Relaxed structures: NbSnS4

In NbSnS4, one Nb atom in 4 was replaced by V or Fe. All runs used one cell of 24 atoms, in which the atoms and the lattice relaxed.

V substituting for Nb in NbSnS4 (P3m1), 1 in 4, spin-polarized, relaxed in rev-vdW-DF2 (VASP):
{"group": "P3m1", "cell": {"a": 7.056, "c": 11.777}, "sites": [["Nb", "3d", 0.0001, 0.5, 0.3731], ["S", "1a", 0, 0, 0.7462], ["S", "1b", "1/3", "2/3", 0.0073], ["S", "1b", "1/3", "2/3", 0.4979], ["S", "1c", "2/3", "1/3", 0.2484], ["S", "3d", 0.1643, 0.3286, 0.2526], ["S", "3d", 0.3287, 0.1644, 0.4941], ["S", "3d", 0.3333, 0.1667, 0.0072], ["S", "3d", 0.5001, 0.0001, 0.7463], ["Sn", "1c", "2/3", "1/3", 0.8767], ["Sn", "3d", 0.1667, 0.3334, 0.8766], ["V", "1a", 0, 0, 0.3734]]}

Fe substituting for Nb in NbSnS4 (P3m1), 1 in 4, relaxed in rev-vdW-DF2 (VASP) (doubtful):
24
Lattice="3.5401 -6.1319 0.0187 -7.0318 0.0279 -0.0235 -0.0456 0.0155 -11.7245" pbc="T T T"
Sn -1.783 -5.073 -10.258
Sn -3.55 -2.01 -10.275
Sn -0.037 -2.021 -10.26
Sn 1.735 -5.086 -10.248
S -0.03 -4.052 -8.718
S -3.543 -4.042 -8.731
S -5.316 -0.98 -8.741
S -1.803 -0.994 -8.73
S -0.009 -6.106 -5.852
S -5.266 -3.046 -5.823
S -0.162 -0.098 -5.789
S -1.84 -2.862 -5.55
Nb -3.581 -4.305 -4.477
Nb 0.051 -4.198 -4.358
Fe -1.953 -0.73 -4.376
Nb -5.069 -1.075 -4.281
S -0.163 -1.891 -3.192
S -3.399 -1.958 -2.958
S -1.785 -5.12 -2.923
S 1.73 -5.097 -2.868
S -1.736 -3.058 -0.08
S -5.259 -3.035 -0.095
S -7.029 0.025 -0.099
S -3.515 0.013 -0.084
